LaCu2Al (R-3m)

This crystal was built from BaCu2Al (R-3m) by replacing Ba by La.

Method
The geometry is from r2SCAN (our DFT code, 500 eV cutoff) under symmetry constraints. Single-point runs followed with RPA@r2SCAN (VASP). Values from the hybrid HSE06 (our DFT code) and PBEsol (our DFT code) follow a separate relaxation.

Computing times, on virtual CPUs of a shared AMD EPYC server
Method | k-points | One run
r2SCAN (our DFT code) | 10×10×10 | 37 s on 1 CPU
r2SCAN (VASP) | 10×10×10 | not given
PBEsol (our DFT code) | 10×10×10 | 22 s on 1 CPU
LAK (VASP) | 10×10×10 | not given
MS0 (VASP) | 10×10×10 | not given
HSE06 (our DFT code) | 8×8×8 | 33 s on 4 CPUs
RPA@r2SCAN (VASP) | n/a | not given
One run is the wall time to compute the 4-atom cell from scratch, at fixed geometry with those k-points, plus any analysis of its bands, orbitals and charges, which differs between methods. The RPA's time for a cell covers about twenty starts of its program, on the primitive cell and several k-meshes, which count as one run.

The RPA's numerical error is about 5 meV per atom in a crystal with a clear gap and 15 in one without, or at times three times that, so it doesn't resolve smaller differences. The Fermi velocity is from interpolated bands, which at times puts it 10 to 20% too low. HSE06 tends to make a metal's bands too wide and its moments too large, so a GGA is often nearer to measurement. The density of states is a broadened average over interpolated bands, and can be 20% or more from the value at the Fermi level itself.

Structure
The crystal is trigonal (R-3m). Its primitive cell in extended XYZ format, in Å:
4
Lattice="0.0008 4.2699 0.0008 0.0008 2.1342 3.6983 5.0264 -2.1357 -1.2336" pbc="T T T"
Al 2.514 2.134 1.233
Cu 2.953 -0.001 0
Cu 2.075 4.269 2.466
La 0 0 0

Properties
Formation energy (eV/atom): r2SCAN gives −0.343, HSE06 gives −0.357, PBEsol gives −0.303, RPA@r2SCAN gives −0.310
Volume per atom (Å³): r2SCAN gives 19.84, HSE06 gives 20.13, PBEsol gives 19.18
Bulk modulus (GPa): HSE06 gives 70, PBEsol gives 79
Density of states at E_F (states/eV per atom): r2SCAN gives 0.69, HSE06 gives 0.50, PBEsol gives 0.73
Shear modulus (GPa): HSE06 gives 30, PBEsol gives 30
Debye temperature from elasticity (K): HSE06 gives 272, PBEsol gives 273
Highest phonon at Γ (cm⁻¹): r2SCAN gives 320, HSE06 gives 293, PBEsol gives 323
Mean Fermi velocity (10⁵ m/s): r2SCAN gives 4.0, HSE06 gives 5.1, PBEsol gives 3.8

It has no band gap in r2SCAN. It has none in HSE06 either.

Stability
At 0 K, r2SCAN finds no imaginary vibration at the zone centre.